Relaxed structures: HfGeTe

In HfGeTe, every Hf atom was replaced by Ti, Zr or Sn. Each began in the structure of HfGeTe, and the atoms and the lattice relaxed within its symmetry.

HfGeTe (P4/nmm), relaxed in MS-PBEl (VASP):
{"group": "P4/nmm", "origin": 2, "cell": {"a": 3.855, "c": 8.442}, "sites": [["Ge", "2a", 0.25, 0.75, 0], ["Hf", "2c", 0.25, 0.25, 0.7526], ["Te", "2c", 0.25, 0.25, 0.3802]]}

HfGeTe (P4/nmm), relaxed in HSE06 (our DFT code):
{"group": "P4/nmm", "origin": 2, "cell": {"a": 3.87, "c": 8.507}, "sites": [["Ge", "2a", 0.25, 0.75, 0], ["Hf", "2c", 0.25, 0.25, 0.7531], ["Te", "2c", 0.25, 0.25, 0.3788]]}

HfGeTe (P4/nmm), relaxed in AM05 (SIESTA):
{"group": "P4/nmm", "origin": 2, "cell": {"a": 3.854, "c": 8.456}, "sites": [["Ge", "2a", 0.25, 0.75, 0], ["Hf", "2c", 0.25, 0.25, 0.7538], ["Te", "2c", 0.25, 0.25, 0.379]]}

TiGeTe (P4/nmm), relaxed in MS-PBEl (VASP):
{"group": "P4/nmm", "origin": 2, "cell": {"a": 3.765, "c": 8.153}, "sites": [["Ge", "2a", 0.25, 0.75, 0], ["Te", "2c", 0.25, 0.25, 0.3777], ["Ti", "2c", 0.25, 0.25, 0.7516]]}

TiGeTe (P4/nmm), relaxed in HSE06 (our DFT code):
{"group": "P4/nmm", "origin": 2, "cell": {"a": 3.754, "c": 8.103}, "sites": [["Ge", "2a", 0.25, 0.75, 0], ["Te", "2c", 0.25, 0.25, 0.3767], ["Ti", "2c", 0.25, 0.25, 0.7517]]}

ZrGeTe (P4/nmm), relaxed in MS-PBEl (VASP):
{"group": "P4/nmm", "origin": 2, "cell": {"a": 3.871, "c": 8.583}, "sites": [["Ge", "2a", 0.25, 0.75, 0], ["Te", "2c", 0.25, 0.25, 0.3809], ["Zr", "2c", 0.25, 0.25, 0.7514]]}

ZrGeTe (P4/nmm), relaxed in HSE06 (our DFT code):
{"group": "P4/nmm", "origin": 2, "cell": {"a": 3.87, "c": 8.6}, "sites": [["Ge", "2a", 0.25, 0.75, 0], ["Te", "2c", 0.25, 0.25, 0.3789], ["Zr", "2c", 0.25, 0.25, 0.752]]}

SnGeTe (P4/nmm), unstable to distortion according to a learned potential, relaxed in MS-PBEl (VASP):
{"group": "P4/nmm", "origin": 2, "cell": {"a": 3.835, "c": 10.737}, "sites": [["Ge", "2a", 0.25, 0.75, 0], ["Sn", "2c", 0.25, 0.25, 0.7689], ["Te", "2c", 0.25, 0.25, 0.36]]}

SnGeTe (P4/nmm), unstable to distortion according to a learned potential, relaxed in HSE06 (our DFT code):
{"group": "P4/nmm", "origin": 2, "cell": {"a": 3.837, "c": 10.862}, "sites": [["Ge", "2a", 0.25, 0.75, 0], ["Sn", "2c", 0.25, 0.25, 0.7656], ["Te", "2c", 0.25, 0.25, 0.3584]]}

SnGeTe (P4/nmm), unstable to distortion according to a learned potential, relaxed in AM05 (SIESTA):
{"group": "P4/nmm", "origin": 2, "cell": {"a": 3.858, "c": 10.529}, "sites": [["Ge", "2a", 0.25, 0.75, 0], ["Sn", "2c", 0.25, 0.25, 0.7652], ["Te", "2c", 0.25, 0.25, 0.369]]}

TiGeTe (P4/nmm), held on the lattice of HfGeTe, relaxed in PBEsol (our DFT code):
{"group": "P4/nmm", "origin": 2, "cell": {"a": 3.837, "c": 8.448}, "sites": [["Ge", "2a", 0.25, 0.75, 0], ["Te", "2c", 0.25, 0.25, 0.3687], ["Ti", "2c", 0.25, 0.25, 0.7579]]}

TiGeTe (P4/nmm), held on the lattice of HfGeTe, relaxed in MS-PBEl (VASP):
{"group": "P4/nmm", "origin": 2, "cell": {"a": 3.855, "c": 8.442}, "sites": [["Ge", "2a", 0.25, 0.75, 0], ["Te", "2c", 0.25, 0.25, 0.374], ["Ti", "2c", 0.25, 0.25, 0.7554]]}

TiGeTe (P4/nmm), held on the lattice of HfGeTe, relaxed in HSE06 (our DFT code):
{"group": "P4/nmm", "origin": 2, "cell": {"a": 3.87, "c": 8.504}, "sites": [["Ge", "2a", 0.25, 0.75, 0], ["Te", "2c", 0.25, 0.25, 0.3691], ["Ti", "2c", 0.25, 0.25, 0.7587]]}
